Trigonal Al2B3As5 from first principles

This crystal was modelled from Al2B3N5 (Cm; itself made from BN by substitution) by replacing N by As.

The geometry is from PBEsol (VASP, 520 eV cutoff) under symmetry constraints. Single-point runs followed with r2SCAN (VASP). Values from the machine-learned potential MACE-MPA-0 follow a separate relaxation.

Computing times, on virtual CPUs of a shared server
Method | k-points | One run
PBEsol (VASP) | 12×12×3 | 2.9 min on 2 CPUs
r2SCAN (VASP) | 12×12×3 | 3.6 min on 6 CPUs
MACE-MPA-0 | n/a | under 1 s on 1 CPU
One run is the wall time to compute the 10-atom cell from scratch, at fixed geometry with those k-points, plus any analysis of its bands, orbitals and charges, which differs between methods.

The cell's proportions changed by 28% as it relaxed.

The crystal is trigonal (R3m). Its primitive cell in POSCAR format:
Al2B3As5
1.0
3.1025 -1.8043 0.3753
3.1025 1.8043 0.3753
0.2406 0 15.3594
B As Al
3 5 2
Direct
0.0608 0.0608 0.9825
0.2572 0.2572 0.3933
0.4535 0.4535 0.8042
0.0154 0.0154 0.1187
0.6048 0.6048 0.3505
0.2118 0.2118 0.5293
0.8012 0.8012 0.7613
0.4082 0.4082 0.9403
0.6588 0.6588 0.1884
0.8552 0.8552 0.5992

Al has 4 As at 2.34 to 2.47 Å; B has 4 As at 2.07 to 2.18 Å.

Property | PBEsol | MACE-MPA-0 | r2SCAN
Band gap (eV) | 0.18 | n/a | 0.53
Formation energy (eV/atom) | 0.038 | 0.059 | n/a
Volume per atom (Å³) | 17.16 | 17.61 | n/a
Bulk modulus (GPa) | n/a | 75 | n/a

At 0 K, MACE-MPA-0 finds no imaginary vibration in a supercell of 40 atoms. In PBEsol it is unstable against its elements.